Computed properties of YLuIn2O6 (I-42m)

This crystal was modelled from LaLuAl2O6 (I-42m; itself made from LaAlO3 by substitution) by replacing La by Y, then replacing Al by In.

We optimised the atoms and lattice with plane-wave PBE in VASP, keeping the symmetry. We then ran mBJ (VASP) on the result. For comparison we relaxed it with the machine-learned potential MACE-MPA-0+D3(BJ).

Computing times, on virtual CPUs of a shared server
Method | k-points | One run
PBE (VASP) | 7×7×7 | 4.2 min on 1 CPU
mBJ (VASP) | 7×7×7 | 2.6 min on 4 CPUs
MACE-MPA-0+D3(BJ) | n/a | under 1 s on 1 CPU
One run is the wall time to compute the 10-atom cell from scratch, at fixed geometry with those k-points, plus any analysis of its bands, orbitals and charges, which differs between methods.

A machine-learned potential finds that this structure, once disturbed, distorts and gains at least 269 meV per atom. PBE (VASP): With the Lu_3 pseudopotential, Lu's bonds to O and F come out up to about 1% shorter than in all-electron runs with the same functional, and volumes up to 4% smaller.

{"space_group": "I-42m (No. 121)", "abc_angstrom": [5.792, 5.792, 8.026], "angles": [90, 90, 90], "sites": [["O", "8i", 0.3448, 0.3448, 0.2581], ["O", "4c", 0, 0.5, 0], ["In", "4d", 0, 0.5, 0.25], ["Y", "2b", 0, 0, 0.5], ["Lu", "2a", 0, 0, 0]]}

Y has 4 O at 2.43 Å; Lu has 4 O at 2.32 Å; In has 6 O at 2.01 to 2.19 Å.

Band gap (eV): PBE gives 1.85, mBJ gives 3.65
Formation energy (eV/atom): PBE gives −2.221, MACE-MPA-0+D3(BJ) gives −2.463
Volume per atom (Å³): PBE gives 13.46, MACE-MPA-0+D3(BJ) gives 13.24
Harmonic-mean electron mass (m_e): PBE gives 0.298
Harmonic-mean hole mass (m_e): PBE gives 0.79

In PBE the gap is direct; the valence edge is mainly O p.

At 0 K, MACE-MPA-0+D3(BJ) finds it unstable, with imaginary vibration at the zone centre (down to 274i cm⁻¹).